Relaxed structures: SnO2

In SnO2, one Sn atom in 8 was replaced by Co or Pb. All runs used one cell of 24 atoms, in which the atoms and the lattice relaxed.

SnO2 (Pa-3), relaxed in HISS:
{"group": "Pa-3", "cell": {"a": 5.05}, "sites": [["O", "8c", 0.16, 0.66, 0.84], ["Sn", "4a", 0, 0, 0]]}

Co substituting for Sn in SnO2 (Pa-3), 1 in 8, spin-polarized, relaxed in r2SCAN:
{"group": "R-3", "cell": {"a": 7.141, "c": 17.691}, "sites": [["Co", "3a", 0, 0, 0], ["O", "6c", 0, 0, 0.1744], ["O", "6c", 0, 0, 0.3296], ["O", "18f", 0.0431, 0.2636, 0.9442], ["O", "18f", 0.048, 0.2727, 0.443], ["Sn", "3b", 0, 0, 0.5], ["Sn", "9d", 0, 0.5, 0.5], ["Sn", "9e", 0, 0.5, 0]]}

Co substituting for Sn in SnO2 (Pa-3), 1 in 8, spin-polarized, relaxed in PBEsol (doubtful):
{"group": "R-3", "cell": {"a": 7.096, "c": 17.747}, "sites": [["Co", "3a", 0, 0, 0], ["O", "6c", 0, 0, 0.1764], ["O", "6c", 0, 0, 0.3295], ["O", "18f", 0.0411, 0.2537, 0.9457], ["O", "18f", 0.0563, 0.4487, 0.1103], ["Sn", "3b", 0, 0, 0.5], ["Sn", "9d", 0, 0.5, 0.5], ["Sn", "9e", 0, 0.5, 0]]}

Pb substituting for Sn in SnO2 (Pa-3), 1 in 8, relaxed in r2SCAN:
{"group": "R-3", "cell": {"a": 7.281, "c": 17.675}, "sites": [["O", "6c", 0, 0, 0.167], ["O", "6c", 0, 0, 0.3313], ["O", "18f", 0.0424, 0.2724, 0.4434], ["O", "18f", 0.0492, 0.4323, 0.6091], ["Pb", "3a", 0, 0, 0], ["Sn", "3b", 0, 0, 0.5], ["Sn", "9d", 0, 0.5, 0.5], ["Sn", "9e", 0, 0.5, 0]]}

Pb substituting for Sn in SnO2 (Pa-3), 1 in 8, relaxed in PBEsol:
{"group": "R-3", "cell": {"a": 7.297, "c": 17.72}, "sites": [["O", "6c", 0, 0, 0.1668], ["O", "6c", 0, 0, 0.3315], ["O", "18f", 0.0427, 0.2725, 0.4434], ["O", "18f", 0.0491, 0.4328, 0.6091], ["Pb", "3a", 0, 0, 0], ["Sn", "3b", 0, 0, 0.5], ["Sn", "9d", 0, 0.5, 0.5], ["Sn", "9e", 0, 0.5, 0]]}

Pb substituting for Sn in SnO2 (Pa-3), 1 in 8, relaxed in HSE06:
{"group": "R-3", "cell": {"a": 7.254, "c": 17.626}, "sites": [["O", "6c", 0, 0, 0.1672], ["O", "6c", 0, 0, 0.3312], ["O", "18f", 0.0431, 0.2726, 0.4434], ["O", "18f", 0.0498, 0.2832, 0.9425], ["Pb", "3a", 0, 0, 0], ["Sn", "3b", 0, 0, 0.5], ["Sn", "9d", 0, 0.5, 0.5], ["Sn", "9e", 0, 0.5, 0]]}

Pb substituting for Sn in SnO2 (Pa-3), 1 in 8, relaxed in HISS:
{"group": "R-3", "cell": {"a": 7.2, "c": 17.501}, "sites": [["O", "6c", 0, 0, 0.1677], ["O", "6c", 0, 0, 0.3308], ["O", "18f", 0.0429, 0.2724, 0.4434], ["O", "18f", 0.049, 0.2823, 0.9425], ["Pb", "3a", 0, 0, 0], ["Sn", "3b", 0, 0, 0.5], ["Sn", "9d", 0, 0.5, 0.5], ["Sn", "9e", 0, 0.5, 0]]}
